Relaxed structures: Pd5SnSe2

Sheets with different numbers of (001) layers were taken from layered Pd5SnSe2, stacked as in the bulk. Indices refer to the conventional cell of the ordered crystal (I4/mmm). Each sheet stands free in vacuum, and its atoms and in-plane lattice relaxed.

Pd5SnSe2 (I4/mmm), relaxed in rVV10 (our DFT code):
{"group": "I4/mmm", "cell": {"a": 4.058, "c": 18.455}, "sites": [["Pd", "2a", 0, 0, 0], ["Pd", "8g", 0, 0.5, 0.1106], ["Se", "4e", 0, 0, 0.1945], ["Sn", "2b", 0, 0, 0.5]]}

Pd5SnSe2 (I4/mmm), relaxed in BEEF-vdW (VASP):
{"group": "I4/mmm", "cell": {"a": 4.079, "c": 18.768}, "sites": [["Pd", "2a", 0, 0, 0], ["Pd", "8g", 0, 0.5, 0.1077], ["Se", "4e", 0, 0, 0.1881], ["Sn", "2b", 0, 0, 0.5]]}

A sheet of Pd5SnSe2 (I4/mmm), 1 layer, relaxed in r2SCAN+D3(BJ) (our DFT code):
8
Lattice="3.9796 0 0 0 3.9796 0 0 0 20.1793" pbc="T T F"
Se 0 0 6.602
Pd 1.99 0 8.104
Pd 0 1.99 8.104
Pd 0 0 10.09
Sn 1.99 1.99 10.09
Pd 1.99 0 12.075
Pd 0 1.99 12.075
Se 0 0 13.577

A sheet of Pd5SnSe2 (I4/mmm), 1 layer, relaxed in rVV10 (our DFT code):
8
Lattice="4.0617 0 0 0 4.0617 0 0 0 20.1793" pbc="T T F"
Se 0 0 6.525
Pd 2.031 0 8.053
Pd 0 2.031 8.053
Pd 0 0 10.09
Sn 2.031 2.031 10.09
Pd 2.031 0 12.126
Pd 0 2.031 12.126
Se 0 0 13.654

A sheet of Pd5SnSe2 (I4/mmm), 1 layer, relaxed in BEEF-vdW (VASP):
8
Lattice="4.0793 0 0 0 4.0793 0 0 0 20.1793" pbc="T T F"
Se 0 0 6.571
Pd 2.04 0 8.07
Pd 0 2.04 8.07
Pd 0 0 10.09
Sn 2.04 2.04 10.09
Pd 2.04 0 12.109
Pd 0 2.04 12.109
Se 0 0 13.609

A sheet of Pd5SnSe2 (I4/mmm), 2 layers, relaxed in r2SCAN+D3(BJ) (our DFT code):
16
Lattice="3.9751 0 0 0 3.9751 0 0 0 29.4069" pbc="T T F"
Se 0 0 6.685
Pd 1.988 0 8.188
Pd 0 1.988 8.188
Pd 0 0 10.175
Sn 1.988 1.988 10.182
Pd 1.988 0 12.163
Pd 0 1.988 12.163
Se 0 0 13.679
Se 1.988 1.988 15.728
Pd 1.988 0 17.244
Pd 0 1.988 17.244
Sn 0 0 19.225
Pd 1.988 1.988 19.232
Pd 1.988 0 21.219
Pd 0 1.988 21.219
Se 1.988 1.988 22.721

A sheet of Pd5SnSe2 (I4/mmm), 2 layers, relaxed in rVV10 (our DFT code):
16
Lattice="4.0573 0 0 0 4.0573 0 0 0 29.4069" pbc="T T F"
Se 0 0 6.51
Pd 2.029 0 8.039
Pd 0 2.029 8.039
Pd 0 0 10.078
Sn 2.029 2.029 10.087
Pd 2.029 0 12.119
Pd 0 2.029 12.119
Se 0 0 13.674
Se 2.029 2.029 15.733
Pd 2.029 0 17.288
Pd 0 2.029 17.288
Sn 0 0 19.32
Pd 2.029 2.029 19.329
Pd 2.029 0 21.368
Pd 0 2.029 21.368
Se 2.029 2.029 22.897

A sheet of Pd5SnSe2 (I4/mmm), 2 layers, relaxed in BEEF-vdW (VASP):
16
Lattice="4.0826 0 0 0 4.0826 0 0 0 29.4069" pbc="T T F"
Se 0 0 6.481
Pd 2.041 0 7.977
Pd 0 2.041 7.977
Pd 0 0 9.994
Sn 2.041 2.041 9.994
Pd 2.041 0 12.012
Pd 0 2.041 12.012
Se 0 0 13.517
Se 2.041 2.041 15.89
Pd 2.041 0 17.395
Pd 0 2.041 17.395
Sn 0 0 19.412
Pd 2.041 2.041 19.413
Pd 2.041 0 21.43
Pd 0 2.041 21.43
Se 2.041 2.041 22.926
